Relaxed structures: Pt3In

Films of Pt3In with (0001) faces were cut to different thicknesses. Each has the bulk's composition, and bare surfaces. The in-plane lattice was held at the bulk's, and all atoms relaxed.

Pt3In (P63/mmc), relaxed in r2SCAN:
{"group": "P6_3/mmc", "cell": {"a": 5.703, "c": 4.618}, "sites": [["In", "2c", "1/3", "2/3", 0.25], ["Pt", "6h", 0.1639, 0.3277, 0.75]]}

Pt3In (P63/mmc), relaxed in PBEsol:
{"group": "P6_3/mmc", "cell": {"a": 5.674, "c": 4.59}, "sites": [["In", "2c", "1/3", "2/3", 0.25], ["Pt", "6h", 0.1637, 0.3274, 0.75]]}

Pt3In (P63/mmc), relaxed in r2SCAN+rVV10:
{"group": "P6_3/mmc", "cell": {"a": 5.678, "c": 4.601}, "sites": [["In", "2c", "1/3", "2/3", 0.25], ["Pt", "6h", 0.164, 0.3279, 0.75]]}

The (0001) surface of Pt3In (P63/mmc), 4.6 Å film, relaxed in r2SCAN:
8
Lattice="5.7025 0 0 -2.8513 4.9385 0 0 0 15.2951" pbc="T T F"
In 0 3.292 6.258
Pt 1.475 0.852 6.587
Pt 4.227 0.852 6.587
Pt 2.851 3.235 6.587
Pt 0 1.703 8.708
Pt -1.376 4.087 8.708
Pt 1.376 4.087 8.708
In 2.851 1.646 9.037

The (0001) surface of Pt3In (P63/mmc), 4.6 Å film, relaxed in PBEsol:
8
Lattice="5.674 0 0 -2.837 4.9138 0 0 0 15.2951" pbc="T T F"
In 0 3.276 6.257
Pt 1.466 0.847 6.593
Pt 4.208 0.847 6.593
Pt 2.837 3.221 6.593
Pt 0 1.693 8.702
Pt -1.371 4.067 8.702
Pt 1.371 4.067 8.702
In 2.837 1.638 9.039

The (0001) surface of Pt3In (P63/mmc), 4.6 Å film, relaxed in r2SCAN+rVV10:
8
Lattice="5.6778 0 0 -2.8389 4.9171 0 0 0 15.2951" pbc="T T F"
In 0 3.278 6.258
Pt 1.466 0.847 6.587
Pt 4.211 0.847 6.587
Pt 2.839 3.224 6.587
Pt 0 1.693 8.709
Pt -1.373 4.07 8.709
Pt 1.373 4.07 8.709
In 2.839 1.639 9.037

The (0001) surface of Pt3In (P63/mmc), 6.9 Å film, relaxed in r2SCAN:
12
Lattice="5.7025 0 0 -2.8513 4.9385 0 0 0 17.5901" pbc="T T F"
In 0 3.292 6.369
Pt 1.435 0.828 6.531
Pt 4.268 0.828 6.531
Pt 2.851 3.282 6.531
Pt 0 1.622 8.795
In 2.851 1.646 8.795
Pt -1.446 4.127 8.795
Pt 1.446 4.127 8.795
Pt 1.435 0.828 11.059
Pt 4.268 0.828 11.059
Pt 2.851 3.282 11.059
In 0 3.292 11.221

The (0001) surface of Pt3In (P63/mmc), 6.9 Å film, relaxed in PBEsol:
12
Lattice="5.674 0 0 -2.837 4.9138 0 0 0 17.5901" pbc="T T F"
In 0 3.276 6.372
Pt 1.424 0.822 6.547
Pt 4.25 0.822 6.547
Pt 2.837 3.269 6.547
Pt 0 1.617 8.795
In 2.837 1.638 8.795
Pt -1.437 4.105 8.795
Pt 1.437 4.105 8.795
Pt 1.424 0.822 11.043
Pt 4.25 0.822 11.043
Pt 2.837 3.269 11.043
In 0 3.276 11.218

The (0001) surface of Pt3In (P63/mmc), 6.9 Å film, relaxed in r2SCAN+rVV10:
12
Lattice="5.6778 0 0 -2.8389 4.9171 0 0 0 17.5901" pbc="T T F"
In 0 3.278 6.369
Pt 1.428 0.824 6.536
Pt 4.25 0.824 6.536
Pt 2.839 3.268 6.536
Pt 0 1.617 8.795
In 2.839 1.639 8.795
Pt -1.438 4.108 8.795
Pt 1.438 4.108 8.795
Pt 1.428 0.824 11.055
Pt 4.25 0.824 11.055
Pt 2.839 3.268 11.055
In 0 3.278 11.221

The (0001) surface of Pt3In (P63/mmc), 9.2 Å film, relaxed in r2SCAN:
16
Lattice="5.7025 0 0 -2.8513 4.9385 0 0 0 19.8852" pbc="T T F"
In 0 3.292 6.342
Pt 1.449 0.836 6.516
Pt 4.254 0.836 6.516
Pt 2.851 3.266 6.516
Pt 0 1.615 8.777
In 2.851 1.646 8.823
Pt -1.453 4.131 8.777
Pt 1.453 4.131 8.777
Pt 1.399 0.807 11.108
Pt 4.304 0.807 11.108
In 0 3.292 11.062
Pt 2.851 3.324 11.108
Pt 0 1.673 13.369
Pt -1.403 4.102 13.369
Pt 1.403 4.102 13.369
In 2.851 1.646 13.543

The (0001) surface of Pt3In (P63/mmc), 9.2 Å film, relaxed in PBEsol:
16
Lattice="5.674 0 0 -2.837 4.9138 0 0 0 19.8852" pbc="T T F"
In 0 3.276 6.352
Pt 1.439 0.831 6.54
Pt 4.235 0.831 6.54
Pt 2.837 3.252 6.54
Pt 0 1.606 8.783
In 2.837 1.638 8.834
Pt -1.446 4.111 8.783
Pt 1.446 4.111 8.783
Pt 1.391 0.803 11.102
Pt 4.283 0.803 11.102
In 0 3.276 11.052
Pt 2.837 3.308 11.102
Pt 0 1.662 13.345
Pt -1.398 4.083 13.345
Pt 1.398 4.083 13.345
In 2.837 1.638 13.533

The (0001) surface of Pt3In (P63/mmc), 9.2 Å film, relaxed in r2SCAN+rVV10:
16
Lattice="5.6778 0 0 -2.8389 4.9171 0 0 0 19.8852" pbc="T T F"
In 0 3.278 6.345
Pt 1.441 0.832 6.526
Pt 4.237 0.832 6.526
Pt 2.839 3.253 6.526
Pt 0 1.61 8.781
In 2.839 1.639 8.826
Pt -1.445 4.112 8.781
Pt 1.445 4.112 8.781
Pt 1.394 0.805 11.104
Pt 4.284 0.805 11.104
In 0 3.278 11.059
Pt 2.839 3.307 11.104
Pt 0 1.664 13.359
Pt -1.398 4.085 13.359
Pt 1.398 4.085 13.359
In 2.839 1.639 13.54

The (0001) surface of Pt3In (P63/mmc), 11.5 Å film, relaxed in r2SCAN:
20
Lattice="5.7025 0 0 -2.8513 4.9385 0 0 0 22.1802" pbc="T T F"
In 0 3.292 6.34
Pt 1.444 0.834 6.521
Pt 4.259 0.834 6.521
Pt 2.851 3.271 6.521
Pt 0 1.62 8.774
In 2.851 1.646 8.811
Pt -1.448 4.128 8.774
Pt 1.448 4.128 8.774
Pt 1.39 0.802 11.09
Pt 4.313 0.802 11.09
In 0 3.292 11.09
Pt 2.851 3.334 11.09
Pt 0 1.62 13.406
In 2.851 1.646 13.369
Pt -1.448 4.128 13.406
Pt 1.448 4.128 13.406
Pt 1.444 0.834 15.659
Pt 4.259 0.834 15.659
Pt 2.851 3.271 15.659
In 0 3.292 15.84

The (0001) surface of Pt3In (P63/mmc), 11.5 Å film, relaxed in PBEsol:
20
Lattice="5.674 0 0 -2.837 4.9138 0 0 0 22.1802" pbc="T T F"
In 0 3.276 6.359
Pt 1.434 0.828 6.552
Pt 4.24 0.828 6.552
Pt 2.837 3.258 6.552
Pt 0 1.612 8.789
In 2.837 1.638 8.829
Pt -1.441 4.108 8.789
Pt 1.441 4.108 8.789
Pt 1.38 0.797 11.09
Pt 4.294 0.797 11.09
In 0 3.276 11.09
Pt 2.837 3.32 11.09
Pt 0 1.612 13.392
In 2.837 1.638 13.352
Pt -1.441 4.108 13.392
Pt 1.441 4.108 13.392
Pt 1.434 0.828 15.628
Pt 4.24 0.828 15.628
Pt 2.837 3.258 15.628
In 0 3.276 15.821

The (0001) surface of Pt3In (P63/mmc), 11.5 Å film, relaxed in r2SCAN+rVV10:
20
Lattice="5.6778 0 0 -2.8389 4.9171 0 0 0 22.1802" pbc="T T F"
In 0 3.278 6.346
Pt 1.436 0.829 6.535
Pt 4.242 0.829 6.535
Pt 2.839 3.259 6.535
Pt 0 1.615 8.782
In 2.839 1.639 8.818
Pt -1.44 4.11 8.782
Pt 1.44 4.11 8.782
Pt 1.385 0.799 11.09
Pt 4.293 0.799 11.09
In 0 3.278 11.09
Pt 2.839 3.318 11.09
Pt 0 1.615 13.398
In 2.839 1.639 13.362
Pt -1.44 4.11 13.398
Pt 1.44 4.11 13.398
Pt 1.436 0.829 15.646
Pt 4.242 0.829 15.646
Pt 2.839 3.259 15.646
In 0 3.278 15.834
